Relaxed structures: Y6Zn5Sn

The amount of Sc in Y6Zn5Sn was varied, by putting it in place of one Y atom (next to 1 Sn, 6 Y and 7 Zn) in cells of 24 and 12 atoms. In each cell the atoms and the lattice relaxed.

Y6Zn5Sn (Immm), relaxed in r2SCAN+D3(BJ):
{"group": "Immm", "cell": {"a": 5.053, "b": 7.151, "c": 15.195}, "sites": [["Sn", "2c", 0, 0, 0.5], ["Y", "4g", 0, 0.2396, 0], ["Y", "8l", 0, 0.2551, 0.3296], ["Zn", "2b", 0, 0.5, 0.5], ["Zn", "4i", 0, 0, 0.168], ["Zn", "4j", 0, 0.5, 0.1705]]}

Y6Zn5Sn (Immm), relaxed in HSE06:
{"group": "Immm", "cell": {"a": 5.108, "b": 7.22, "c": 15.389}, "sites": [["Sn", "2c", 0, 0, 0.5], ["Y", "4g", 0, 0.2407, 0], ["Y", "8l", 0, 0.2544, 0.33], ["Zn", "2b", 0, 0.5, 0.5], ["Zn", "4i", 0, 0, 0.1681], ["Zn", "4j", 0, 0.5, 0.1724]]}

Sc substituting for Y (next to 1 Sn, 6 Y and 7 Zn) in Y6Zn5Sn (Immm), 8.33% Sc, relaxed in r2SCAN:
24
Lattice="5.0608 7.1647 0.0027 5.0619 -7.1655 -0.0009 -2.5317 -3.5843 -7.6067" pbc="T T T"
Sn 5.037 -7.147 -7.584
Y 2.518 -5.265 -7.573
Zn 5.074 -3.601 -7.592
Y 2.537 -1.849 -7.602
Y 2.54 1.839 -7.596
Zn 7.578 -3.558 -5.073
Zn 2.55 -7.198 -5.04
Y 5.07 -5.333 -4.979
Y 0.022 -1.852 -5.033
Y 5.039 -1.795 -5.04
Y 5.052 1.815 -5.02
Zn 2.544 -3.53 -4.943
Zn 2.517 -0.057 -4.906
Y 2.521 -5.456 -2.602
Zn 4.955 -3.498 -2.595
Y 7.591 -1.771 -2.596
Sc 2.529 -1.742 -2.595
Zn 0.084 -0.084 -2.558
Y 2.54 1.775 -2.577
Zn 5.162 3.643 -2.593
Zn 4.978 -0.074 -2.547
Sn 2.552 -3.541 -0.096
Zn 2.517 -0.04 -0.095
Y 5.054 -5.451 -0.034

Sc substituting for Y (next to 1 Sn, 6 Y and 7 Zn) in Y6Zn5Sn (Immm), 8.33% Sc, relaxed in PBEsol:
24
Lattice="4.9991 7.0878 0.0044 5.0016 -7.0896 -0.0016 -2.5017 -3.5471 -7.5099" pbc="T T T"
Sn 4.976 -7.072 -7.484
Y 2.49 -5.212 -7.474
Zn 5.014 -3.567 -7.49
Y 2.503 -1.83 -7.504
Y 2.506 1.817 -7.494
Zn 2.524 -7.127 -5.001
Zn 7.484 -3.52 -5.012
Y 0.018 -1.838 -4.969
Y 4.981 -1.778 -4.977
Y 4.992 1.793 -4.956
Y 5.008 -5.277 -4.911
Zn 2.515 -3.49 -4.881
Zn 2.482 -0.057 -4.867
Y 2.49 -5.401 -2.57
Y 7.499 -1.752 -2.56
Sc 2.499 -1.719 -2.563
Zn 4.892 -3.454 -2.539
Zn 0.084 -0.088 -2.524
Zn 4.916 -0.077 -2.511
Y 2.51 1.759 -2.544
Zn 5.102 3.606 -2.536
Sn 2.522 -3.505 -0.097
Zn 2.486 -0.039 -0.097
Y 4.995 -5.394 -0.038

Sc substituting for Y (next to 1 Sn, 6 Y and 7 Zn) in Y6Zn5Sn (Immm), 8.33% Sc, relaxed in r2SCAN+D3(BJ):
24
Lattice="5.0277 7.1189 0.0034 5.0293 -7.12 -0.0011 -2.5155 -3.5618 -7.5539" pbc="T T T"
Sn 5.002 -7.1 -7.529
Y 2.502 -5.228 -7.515
Zn 5.042 -3.58 -7.537
Y 2.52 -1.838 -7.549
Y 2.522 1.827 -7.538
Zn 2.536 -7.156 -5.016
Zn 7.527 -3.533 -5.04
Y 0.02 -1.846 -5
Y 5.008 -1.783 -5.008
Y 5.02 1.802 -4.983
Y 5.037 -5.299 -4.937
Zn 2.529 -3.505 -4.903
Zn 2.498 -0.058 -4.878
Y 2.503 -5.428 -2.585
Zn 4.917 -3.47 -2.568
Y 7.541 -1.759 -2.577
Sc 2.512 -1.728 -2.578
Y 2.525 1.768 -2.561
Zn 5.133 3.622 -2.566
Zn 0.086 -0.089 -2.541
Zn 4.942 -0.077 -2.528
Sn 2.537 -3.518 -0.1
Zn 2.5 -0.041 -0.098
Y 5.021 -5.418 -0.04

Sc substituting for Y (next to 1 Sn, 6 Y and 7 Zn) in Y6Zn5Sn (Immm), 8.33% Sc, relaxed in HSE06:
24
Lattice="5.0834 7.188 0.0014 5.0835 -7.1881 -0.0007 -2.5422 -3.5951 -7.6534" pbc="T T T"
Sn 5.061 -7.17 -7.635
Y 2.528 -5.293 -7.631
Zn 5.096 -3.61 -7.645
Y 2.55 -1.847 -7.648
Y 2.554 1.84 -7.65
Zn 7.613 -3.571 -5.098
Y 0.023 -1.847 -5.063
Y 5.06 -1.799 -5.068
Y 5.076 1.82 -5.056
Zn 2.558 -7.216 -5.047
Y 5.091 -5.355 -5.024
Zn 2.553 -3.548 -4.983
Zn 2.53 -0.049 -4.925
Y 2.536 -5.461 -2.611
Zn 4.992 -3.522 -2.629
Sc 2.54 -1.754 -2.61
Y 7.625 -1.778 -2.608
Zn 0.076 -0.073 -2.574
Zn 5.008 -0.064 -2.565
Y 2.547 1.78 -2.589
Zn 5.172 3.647 -2.63
Sn 2.561 -3.556 -0.087
Zn 2.529 -0.039 -0.088
Y 5.074 -5.46 -0.023

Sc substituting for Y (next to 1 Sn, 6 Y and 7 Zn) in Y6Zn5Sn (Immm), 16.7% Sc, relaxed in r2SCAN:
12
Lattice="-5.034 0 0 0 7.1187 0.005 2.517 -3.5647 -7.5799" pbc="T T T"
Y -2.517 1.859 -7.538
Y 0 -1.808 -5.034
Y 0 1.807 -4.977
Zn -2.517 -0.089 -4.915
Zn -2.517 3.635 -4.946
Y -2.517 1.722 -2.579
Zn 0 3.682 -2.584
Sc -2.517 5.374 -2.585
Zn 0 -0.138 -2.539
Sn -2.517 3.616 -0.07
Zn -2.517 7.067 -0.081
Y 0 1.72 -0.018

Sc substituting for Y (next to 1 Sn, 6 Y and 7 Zn) in Y6Zn5Sn (Immm), 16.7% Sc, relaxed in PBEsol:
12
Lattice="-4.9758 0 0 0 7.0462 0.0067 2.4879 -3.5302 -7.4819" pbc="T T T"
Y -2.488 1.837 -7.434
Y 0 -1.794 -4.972
Zn -2.488 -0.088 -4.876
Y 0 1.788 -4.91
Zn -2.488 3.597 -4.882
Sc -2.488 5.322 -2.55
Zn 0 -0.14 -2.506
Y -2.488 1.705 -2.546
Zn 0 3.649 -2.527
Sn -2.488 3.578 -0.067
Zn -2.488 6.993 -0.076
Y 0 1.702 -0.02

Sc substituting for Y (next to 1 Sn, 6 Y and 7 Zn) in Y6Zn5Sn (Immm), 16.7% Sc, relaxed in r2SCAN+D3(BJ):
12
Lattice="-5.0013 0 0 0 7.0735 0.0056 2.5006 -3.5427 -7.5271" pbc="T T T"
Y -2.501 1.849 -7.476
Y 0 -1.8 -5.005
Zn -2.501 -0.091 -4.888
Y 0 1.795 -4.937
Zn -2.501 3.616 -4.908
Y -2.501 1.71 -2.563
Zn 0 3.666 -2.557
Sc -2.501 5.342 -2.566
Zn 0 -0.145 -2.521
Sn -2.501 3.596 -0.071
Zn -2.501 7.019 -0.082
Y 0 1.708 -0.023

Sc substituting for Y (next to 1 Sn, 6 Y and 7 Zn) in Y6Zn5Sn (Immm), 16.7% Sc, relaxed in HSE06:
12
Lattice="-5.0549 0 0 0 7.1469 0.0034 2.5274 -3.577 -7.6262" pbc="T T T"
Y -2.527 1.86 -7.601
Y 0 -1.809 -5.057
Y 0 1.814 -5.02
Zn -2.527 3.641 -4.981
Zn -2.527 -0.076 -4.931
Zn 0 -0.121 -2.555
Y -2.527 1.733 -2.589
Zn 0 3.679 -2.617
Sc -2.527 5.393 -2.601
Sn -2.527 3.626 -0.067
Zn -2.527 7.098 -0.079
Y 0 1.732 -0.01
